Trigonal YSc5In2N8 from first principles

The starting structure is that of ScN (Fm-3m), with 1/4 of the Sc replaced by In and 1/8 of the Sc replaced by Y in one ordered arrangement.

Method
r2SCAN: meta-GGA DFT (our DFT code), gave the structure
PBE: plane-wave DFT (our DFT code), relaxed for itself
SevenNet-l3i5+D3(BJ): machine-learned potential, relaxed for itself

Computing times, on virtual CPUs of a shared Intel Xeon (Granite Rapids) server
Method | k-points | One run
r2SCAN (our DFT code) | 9×9×9 | 2.4 min on 6 CPUs
r2SCAN (VASP) | 9×9×9 | not given
PBE (our DFT code) | 9×9×9 | 3.7 min on 2 CPUs
r2SCAN+D3(BJ) (our DFT code) | 9×9×9 | 5.5 min on 1 CPU
SevenNet-l3i5+D3(BJ) | n/a | 1.4 s on 1 CPU
One run is the wall time to compute the 16-atom cell from scratch, at fixed geometry with those k-points, plus any analysis of its bands, orbitals and charges, which differs between methods.

Structure
The crystal is trigonal (R3m). Its primitive cell in POSCAR format:
YSc5In2N8
1.0
-1.629 -2.8214 0
1.629 -2.8214 0
0 1.8809 21.0404
N Sc Y In
8 5 1 2
Direct
0.3119 0.3119 0.9358
0.9379 0.9379 0.8136
0.5638 0.5638 0.6913
0.1903 0.1903 0.571
0.814 0.814 0.4419
0.4354 0.4354 0.3061
0.0619 0.0619 0.1857
0.6854 0.6854 0.0561
0.9989 0.9989 0.9968
0.6248 0.6248 0.8743
0.2507 0.2507 0.7521
0.8765 0.8765 0.6296
0.7481 0.7481 0.2442
0.125 0.125 0.3749
0.502 0.502 0.5059
0.3735 0.3735 0.1206

Stability
At 0 K, SevenNet-l3i5+D3(BJ) finds no imaginary vibration in a supercell of 64 atoms.

Properties
Band gap (eV): r2SCAN gives 1.01, PBE gives 0.67
Formation energy (eV/atom): r2SCAN gives −1.565, PBE gives −1.275, SevenNet-l3i5+D3(BJ) gives −1.507
Volume per atom (Å³): r2SCAN gives 12.09, PBE gives 12.27, SevenNet-l3i5+D3(BJ) gives 12.02
Bulk modulus (GPa): SevenNet-l3i5+D3(BJ) gives 192

In r2SCAN the gap is indirect; the valence edge is mainly N p; the conduction edge is mainly Sc d.